Magnetic moments of VOsGe (Cm)

The starting structure is that of TiOsSi (Ima2), with Ti replaced by V, and Si replaced by Ge.

Method
VASP relaxed the atoms and the lattice in PBE, with PBE PAW potentials (V_pv, Ge_d, Os), a 520 eV cutoff, Gaussian smearing of 0.1 eV and 5×5×5 k-points along the computed cell's own vectors. The spins are collinear and spin–orbit coupling is left out, so no moment has an orbital part. An atom's moment is the part within a sphere round it, so the atoms' moments needn't add up to the cell's. In a test, such moments on V to Ni lay typically 0.2 to 0.4 μB from measured ordered moments. In a test, a search of spin orders like the one below ended with antiparallel spins for three in four known antiferromagnets, and with parallel ones for seven in eight ferromagnets.

Computing times, on virtual CPUs of a shared server
Method | k-points | Work | Runs | Total CPU time
PBE (VASP) | 5×5×5 | 1 cell of 18 atoms, relaxed | 17 | 30 h
A total includes any relaxation, mostly from another method's geometry, and further runs for band edges, spin states, other properties or references, whose cells and meshes can differ.

A machine-learned potential finds that the relaxed structure, once disturbed, distorts and gains about 17 meV per atom or more. The PBE formation energy is against the pure elements, each relaxed by the same method, and has no fitted corrections. In a test on known compounds, such values lay typically 0.05 eV per atom from measured enthalpies, and over 0.18 in one case of ten. It doesn't show whether the crystal is stable against other compounds.

Structure
The crystal is monoclinic, Cm (No. 8), with a = 12.906 Å, b = 7.149 Å, c = 6.595 Å, β = 120.1°. These and the sites are of the conventional cell, and the computed one has 18 atoms.

Element | Site | Position | Spin moment in PBE (μB)
V | 2a | 0.0517, 0, 0.1155 | −0.01
V | 2a | 0.9325, 0, 0.4757 | 0.61
V | 2a | 0.4883, 0, 0.4952 | 1.16
V | 2a | 0.5233, 0, 0.0330 | 1.33
V | 2a | 0.2570, 0, 0.9045 | −0.07
V | 2a | 0.7468, 0, 0.9121 | −0.86
Ge | 2a | 0.3104, 0, 0.5828 | 0.00
Ge | 2a | 0.7082, 0, 0.4325 | 0.00
Ge | 4b | 0.0814, 0.2384, 0.8294 | −0.01
Ge | 4b | 0.4153, 0.2522, 0.1649 | −0.01
Os | 4b | 0.2471, 0.2108, 0.2435 | 0.02
Os | 4b | 0.3730, 0.3059, 0.7559 | 0.06
Os | 4b | 0.1240, 0.2018, 0.5016 | 0.02

Results
Net spin moment of the 18-atom cell: PBE gives 2.52 μB
Formation energy: PBE gives −0.118 eV/atom
Volume: PBE gives 14.63 Å³ per atom

In PBE the state given has antiparallel spins that don't cancel, and no gap or one of under 0.1 eV. Its spins started with sizes of 2.5 μB on some of the V. The crystal was first relaxed from a start with parallel spins, and two other patterns of signs were then tried at that geometry. The lower lay 2 meV per atom of V below the first state, so it was relaxed in its turn and is the one given. The first had antiparallel spins that don't cancel, with a net moment of 2.49 μB for this cell. So small a difference leaves the true order open. The relaxation kept the symmetry of the atoms and their starting spins. Any distortions of under 0.02 Å were then averaged out. The crystal started in the space group Ima2 and ended in Cm. That change may belong to this one state at 0 K, and need not be seen in a sample.